Magnetic moments of HoMn4Al8 (I4/mmm)

The starting structure is Materials Project mp-1103844.

Method
VASP relaxed the atoms and the lattice in PBE, with PBE PAW potentials (Al, Mn_pv, Ho_3), a 520 eV cutoff, Gaussian smearing of 0.1 eV and 5×3×3 k-points along the computed cell's own vectors. The spins are collinear and spin–orbit coupling is left out, so no moment has an orbital part. An atom's moment is the part within a sphere round it, so the atoms' moments needn't add up to the cell's. In a test, such moments on V to Ni lay typically 0.2 to 0.4 μB from measured ordered moments. In a test, a search of spin orders like the one below ended with antiparallel spins for three in four known antiferromagnets, and with parallel ones for seven in eight ferromagnets.

Computing times, on virtual CPUs of a shared server
Method | k-points | Work | Runs | Total CPU time
PBE (VASP) | 5×3×3 | 1 cell of 26 atoms, relaxed | 11 | 4.1 h
A total includes any relaxation, mostly from another method's geometry, and further runs for band edges, spin states, other properties or references, whose cells and meshes can differ.

The 4f electrons of Ho are frozen in the core, as in Ho³⁺, so no computed moment includes theirs. By Hund's rules the free ion has 10 μB, from spin and orbit together, and a crystal's field can lower that. The PBE formation energy is against the pure elements, each relaxed by the same method, and has no fitted corrections. In a test on known compounds, such values lay typically 0.05 eV per atom from measured enthalpies, and over 0.18 in one case of ten. It doesn't show whether the crystal is stable against other compounds.

Structure
The crystal is tetragonal (I4/mmm). Its 26-atom cell in POSCAR format:
HoMn4Al8
1.0
0 0 5.0247
0 8.822 0
-8.822 0 0
Al Mn Ho
16 8 2
Direct
0 0.3396 0
0 0.6604 0
0 0 0.3396
0 0 0.6604
0 0.2803 0.5
0.5 0.2197 0
0.5 0 0.7803
0 0.5 0.7197
0.5 0.8396 0.5
0.5 0.1604 0.5
0.5 0.5 0.8396
0.5 0.5 0.1604
0.5 0.7803 0
0 0.7197 0.5
0 0.5 0.2803
0.5 0 0.2197
0.75 0.25 0.75
0.25 0.25 0.75
0.25 0.75 0.75
0.25 0.25 0.25
0.25 0.75 0.25
0.75 0.75 0.25
0.75 0.25 0.25
0.75 0.75 0.75
0 0 0
0.5 0.5 0.5

Spin moments in μB, without the 4f electrons of Ho, in the same order of atoms:
PBE: 0.00 0.00 0.00 0.00 0.00 0.00 0.00 0.00 0.00 0.00 0.00 0.00 0.00 0.00 0.00 0.00 1.79 −1.79 1.79 1.79 −1.79 1.79 −1.79 −1.79 0.00 0.00

Results
Net spin moment of the 26-atom cell, without the 4f electrons of Ho: PBE gives 0.00 μB
Formation energy: PBE gives −0.348 eV/atom
Volume: PBE gives 15.04 Å³ per atom

In PBE the state given has antiparallel spins that cancel, and no gap or one of under 0.1 eV. Its spins started with sizes of 4 μB on Mn. The cell was doubled to hold this order. The crystal was first relaxed from a start with parallel spins, and two other patterns of signs were then tried at that geometry. The lower lay 23 meV per atom of Mn below the first state, so it was relaxed in its turn and is the one given. The first had parallel spins, with a net moment of 15.90 μB for this cell. An order that wasn't tried may lie lower. The relaxation kept the symmetry of the atoms and their starting spins. Any distortions of under 0.02 Å were then averaged out.